Tetragonal Sc3ZrPd2 from first principles

The starting structure is a calculated one from the Alexandria database (agm005787077).

Structure relaxed by r2SCAN in the program VASP. Also run on that structure: v2-sregTM (VASP). Relaxed separately: PBEsol (VASP) and the machine-learned potential PET-OMat-S.

Computing times, on virtual CPUs of a shared Intel Xeon server
Method | k-points | One run
r2SCAN (VASP) | 11×11×4 | not given
r2SCAN (GPAW) | 11×11×4 | 4.3 min on 8 CPUs
PBEsol (VASP) | 11×11×4 | not given
v2-sregTM (VASP) | 11×11×4 | not given
PET-OMat-S | n/a | under 1 s on 1 CPU
One run is the wall time to compute the 6-atom cell from scratch, at fixed geometry with those k-points, plus any analysis of its bands, orbitals and charges, which differs between methods.

v2-sregTM is a simplified and regularised form of Tao and Mo's meta-GGA. The density of states is a broadened average over interpolated bands, and can be 20% or more from the value at the Fermi level itself.

The crystal is tetragonal, P4/mmm (No. 123), with a = 3.325 Å, c = 10.766 Å. Its sites are Sc 1a (0, 0, 0), 2g (0, 0, 0.2997); Zr 1d (1/2, 1/2, 1/2); Pd 2h (1/2, 1/2, 0.1467).

At 0 K, PBEsol finds no imaginary vibration at the zone centre.

Formation energy (eV/atom): r2SCAN gives −0.609, PBEsol gives −0.587, PET-OMat-S gives −0.590
Volume per atom (Å³): r2SCAN gives 19.83, PBEsol gives 19.10, PET-OMat-S gives 19.99
Bulk modulus (GPa): PBEsol gives 99, PET-OMat-S gives 87
Density of states at E_F (states/eV per atom): r2SCAN gives 0.87, PBEsol gives 0.93, v2-sregTM gives 0.95
Shear modulus (GPa): PBEsol gives 40, PET-OMat-S gives 35
Debye temperature from elasticity (K): PBEsol gives 312, PET-OMat-S gives 295

It has no band gap in r2SCAN, and the states at the Fermi level are mainly Sc d and Zr d.